Computed properties of Rb4GeO4 (P-1)

Rb4GeO4 was derived from Rb4SiO4 (P-1) by replacing Si by Ge.

The geometry is from r2SCAN (VASP, 520 eV cutoff) under symmetry constraints. Single-point runs followed with the hybrid HSE06@PBE (GPAW). Values from PBEsol (VASP) follow a separate relaxation.

Computing times, on virtual CPUs of a shared Intel Xeon server
Method | k-points | One run
r2SCAN (VASP) | 4×3×2 | not given
r2SCAN (GPAW) | 4×3×2 | 19 min on 8 CPUs
PBEsol (VASP) | 4×3×2 | not given
MS2 (GPAW) | 4×3×2 | 25 min on 8 CPUs
HSE06@PBE (GPAW) | 2×2×1 | 1.7 min on 6 CPUs
One run is the wall time to compute the 18-atom cell from scratch, at fixed geometry with those k-points, plus any analysis of its bands, orbitals and charges, which differs between methods.

data_Rb4GeO4
_symmetry_space_group_name_H-M 'P-1'
_symmetry_Int_Tables_number 2
_cell_length_a 6.892
_cell_length_b 7.019
_cell_length_c 9.368
_cell_angle_alpha 82.33
_cell_angle_beta 73.83
_cell_angle_gamma 61.13
loop_
_atom_site_label
_atom_site_fract_x
_atom_site_fract_y
_atom_site_fract_z
O1 0.1594 0.058 0.1186
O2 0.2761 0.0585 0.3848
O3 0.2728 0.3941 0.1644
O4 0.1621 0.593 0.6656
Ge1 0.1322 0.2363 0.2508
Rb1 0.7431 0.2788 0.0499
Rb2 0.4872 0.2747 0.4466
Rb3 0.3557 0.2158 0.8626
Rb4 0.0732 0.7734 0.3624

Ge has 4 O at 1.78 to 1.79 Å.

Property | r2SCAN | HSE06@PBE | PBEsol
Band gap (eV) | 3.18 | 4.23 | 2.63
Formation energy (eV/atom) | −1.793 | n/a | −1.679
Volume per atom (Å³) | 21.17 | n/a | 20.88
Harmonic-mean electron mass (m_e) | 0.405 | n/a | 0.381
Harmonic-mean hole mass (m_e) | n/a | n/a | 4.11

In r2SCAN the gap is indirect; the valence edge is mainly O p; the conduction edge is mainly Rb s and O s.

At 0 K, the machine-learned potential MACE-MPA-0 finds no imaginary vibration in a supercell of 72 atoms.